Computed properties of CaMn2Ga2 (I4/mmm)

CaMn2Ga2 was modelled from CaMn2Ge2 (I4/mmm) by replacing Ge by Ga.

Structure relaxed by PBE in the program VASP. Relaxed separately: the machine-learned potential MACE-MPA-0.

Computing times, on virtual CPUs of a shared server
Method | k-points | One run
PBE (VASP) | 9×9×9 | 3.5 min on 1 CPU
MACE-MPA-0 | n/a | under 1 s on 1 CPU
One run is the wall time to compute the 5-atom cell from scratch, at fixed geometry with those k-points, plus any analysis of its bands, orbitals and charges, which differs between methods.

The density of states is a broadened average over interpolated bands, and can be 20% or more from the value at the Fermi level itself. The formation energy's elemental references include antiferromagnetic fcc Mn. Bulk CaMn2Ga2 was computed with parallel spins. At its relaxed geometry under PBE, the lower of two antiparallel starts ends within 15 meV per magnetic atom, so the true order is left open.

The crystal is tetragonal (I4/mmm). Its primitive cell in POSCAR format:
CaMn2Ga2
1.0
0 -4.0263 0
-4.0263 0 0
2.0132 -2.0132 -5.6815
Ca Mn Ga
1 2 2
Direct
0 0 0
0.25 0.25 0.5
0.75 0.75 0.5
0.3829 0.6171 0.2343
0.6171 0.3829 0.7657

Property | PBE | MACE-MPA-0
Formation energy (eV/atom) | −0.127 | −0.171
Spin moment per atom (μB) | 1.10 | n/a
Volume per atom (Å³) | 18.42 | 18.59
Bulk modulus (GPa) | n/a | 62
Density of states at E_F (states/eV per atom) | 0.83 | n/a

It has no band gap in PBE, and the states at the Fermi level are mainly Mn d.

At 0 K, MACE-MPA-0 finds no imaginary vibration in a supercell of 40 atoms.